Computed properties of Au3NbSe2STe (Cm)

Au3NbSe2STe was modelled from Cu3NbSe3Te (R3m) by replacing Cu by Au, then replacing 33.3% of the Se by S in an ordered pattern.

How was it computed?
Our DFT code relaxed the cell in HSE06, with our DFT code's soft PAW datasets, plane waves to 420 eV, Gaussian smearing of 0.02 eV. A copy was also relaxed with r2SCAN (our DFT code) and the machine-learned potential PET-OMat-S+D3(BJ).

Computing times, on virtual CPUs of a shared AMD EPYC server
Method | k-points | One run
HSE06 (our DFT code) | 4×4×4 | 2.5 min on 2 CPUs
r2SCAN (our DFT code) | 4×4×4 | 81 s on 1 CPU
revTPSS (VASP) | 4×4×4 | not given
MS1 (VASP) | 4×4×4 | not given
HISS (our DFT code) | 3×3×3 | 2 min on 1 CPU
PET-OMat-S+D3(BJ) | n/a | under 1 s on 1 CPU
PBEsol+DMFT (w2dynamics) | 6×6×6 | not given
One run is the wall time to compute the 8-atom cell from scratch, at fixed geometry with those k-points, plus any analysis of its bands, orbitals and charges, which differs between methods. Semilocal runs correct the energies, forces and stresses of HISS (our DFT code) for a coarse k-mesh, and a single run's time leaves them out. DMFT's k-points and times are for primitive cells, which can have fewer atoms, and one run covers its bands and all the iterations of its loop.

Spin-orbit coupling is left out of the properties listed below, though the crystal holds Te. The formation energy's elemental references include the S8 molecule.

Where are the atoms?
data_Au3NbSe2STe
_symmetry_space_group_name_H-M 'Cm'
_symmetry_Int_Tables_number 8
_cell_length_a 8.6
_cell_length_b 8.659
_cell_length_c 6.105
_cell_angle_alpha 90
_cell_angle_beta 93.63
_cell_angle_gamma 90
loop_
_atom_site_label
_atom_site_fract_x
_atom_site_fract_y
_atom_site_fract_z
Au1 0.8301 0 0.3371
Au2 0.0855 0.2523 0.8246
S1 0.0504 0 0.6243
Se1 0.3428 0.2662 0.0681
Nb1 0.835 0 0.8345
Te1 0.5689 0 0.5596

What does the calculation predict?
Property | HSE06 | r2SCAN | PET-OMat-S+D3(BJ)
Band gap (eV) | 1.34 | 0.86 | n/a
Formation energy (eV/atom) | −0.420 | −0.384 | −0.224
Volume per atom (Å³) | 28.35 | 27.92 | 26.92
Bulk modulus (GPa) | n/a | n/a | 31

In HSE06 the gap is indirect. WC in the program Quantum ESPRESSO disagrees on the band gap, giving 0.48 eV. Dynamical mean-field theory (PBEsol+DMFT in w2dynamics; U = 3 eV and J = 0.48 eV on Nb d; a static U of 3 eV on S p and 3 eV on Se p and 2 eV on Te p) describes the paramagnet at 600 K. Such results depend on U and J, and a gap is typically 0.6 eV off. The paramagnet is an insulator, whose states are 4% Nb d just below the gap and 50% just above. It has a gap of about 0.8 eV and no large unscreened d moment.

What is known of its stability?
At 0 K, HSE06 finds no imaginary vibration at the zone centre, though PET-OMat-S+D3(BJ) finds a vibration that is very soft or unstable.